Relaxed structures: MnRu2Sb

Superlattices of MnRu2Sb and CoRu2Sb were built with (001) interfaces. Each has n planes of Mn and then n of Co, and n was varied. Indices refer to the conventional cell of the ordered crystal (P4/mmm). Each stands free: its atoms and lattice relaxed, so the two kinds of layer share one in-plane lattice. The two pure crystals are given unstrained, in the same structure.

MnCoRu4Sb2 (P4/mmm), 2 + 2 superlattice, spin-polarized, not the ground state, relaxed in PBEsol (VASP):
{"group": "P4/mmm", "cell": {"a": 4.289, "c": 12.553}, "sites": [["Co", "2g", 0, 0, 0.1153], ["Mn", "2g", 0, 0, 0.3712], ["Ru", "2e", 0, 0.5, 0.5], ["Ru", "2f", 0, 0.5, 0], ["Ru", "4i", 0, 0.5, 0.2466], ["Sb", "2h", 0.5, 0.5, 0.1244], ["Sb", "2h", 0.5, 0.5, 0.3739]]}
